Sm3Fe6Ge2 (Im-3m)

The starting structure is that of Tb3Ni6Ga2 (Im-3m), with Tb replaced by Sm, Ni replaced by Fe, and Ga replaced by Ge.

Method
VASP relaxed the atoms and the lattice in PBE, with PBE PAW potentials (Fe_pv, Ge_d, Sm_3), a 520 eV cutoff, Gaussian smearing of 0.1 eV and 4×4×4 k-points along the computed cell's own vectors. The spins are collinear and spin–orbit coupling is left out, so no moment has an orbital part. An atom's moment is the part within a sphere round it, so the atoms' moments needn't add up to the cell's. In a test, such moments on V to Ni lay typically 0.2 to 0.4 μB from measured ordered moments. In a test, a search of spin orders like the one below ended with antiparallel spins for three in four known antiferromagnets, and with parallel ones for seven in eight ferromagnets.

Computing times, on virtual CPUs of a shared server
Method | k-points | Work | Runs | Total CPU time
PBE (VASP) | 4×4×4 | 1 cell of 22 atoms, relaxed | 5 | 20 h
A total includes any relaxation, mostly from another method's geometry, and further runs for band edges, spin states, other properties or references, whose cells and meshes can differ.

The 4f electrons of Sm are frozen in the core, as in Sm³⁺, so no computed moment includes theirs. By Hund's rules the free ion has 0.71 μB, from spin and orbit together, and a crystal's field can lower that. The PBE formation energy is against the pure elements, each relaxed by the same method, and has no fitted corrections. In a test on known compounds, such values lay typically 0.05 eV per atom from measured enthalpies, and over 0.18 in one case of ten. It doesn't show whether the crystal is stable against other compounds.

Structure
The crystal is cubic (Im-3m). Its 22-atom cell in JSON:
{"lattice_angstrom": [[-4.5078, 4.5078, 4.5078], [4.5078, -4.5078, 4.5078], [4.5078, 4.5078, -4.5078]], "species": ["Fe", "Fe", "Fe", "Fe", "Fe", "Fe", "Fe", "Fe", "Fe", "Fe", "Fe", "Fe", "Ge", "Ge", "Ge", "Ge", "Sm", "Sm", "Sm", "Sm", "Sm", "Sm"], "fractional": [[0.3376, 0.3376, 0.6753], [0.6624, 0.0, 0.3376], [0.0, 0.6624, 0.3376], [0.6624, 0.3376, 0.0], [0.3376, 0.6753, 0.3376], [0.0, 0.3376, 0.6624], [0.3376, 0.6624, 0.0], [0.3376, 0.0, 0.6624], [0.6753, 0.3376, 0.3376], [0.6624, 0.6624, 0.3247], [0.6624, 0.3247, 0.6624], [0.3247, 0.6624, 0.6624], [0.0, 0.0, 0.5], [0.0, 0.5, 0.0], [0.5, 0.0, 0.0], [0.5, 0.5, 0.5], [0.7231, 0.7231, 0.0], [0.2769, 0.0, 0.2769], [0.0, 0.2769, 0.2769], [0.2769, 0.2769, 0.0], [0.7231, 0.0, 0.7231], [0.0, 0.7231, 0.7231]]}

Spin moments in μB, without the 4f electrons of Sm, in the same order of atoms:
PBE: 2.04 2.04 2.04 2.04 2.04 2.04 2.04 2.04 2.04 2.04 2.04 2.04 −0.06 −0.06 −0.06 −0.06 −0.17 −0.17 −0.17 −0.17 −0.17 −0.17

Results
Property | Method and value
Net spin moment of the 22-atom cell, without the 4f electrons of Sm | PBE gives 22.51 μB
Formation energy | PBE gives −0.202 eV/atom
Volume | PBE gives 16.65 Å³ per atom

In PBE the state given has parallel spins, and no gap or one of under 0.1 eV. Its spins started with sizes of 3 μB on Fe. The crystal was first relaxed from a start with parallel spins, and two other patterns of signs were then tried at that geometry. The first state is the one given. The nearest other had antiparallel spins that cancel, and lay 130 meV per atom of Fe above it. An order that wasn't tried may lie lower. The relaxation kept the symmetry of the atoms and their starting spins. Any distortions of under 0.02 Å were then averaged out.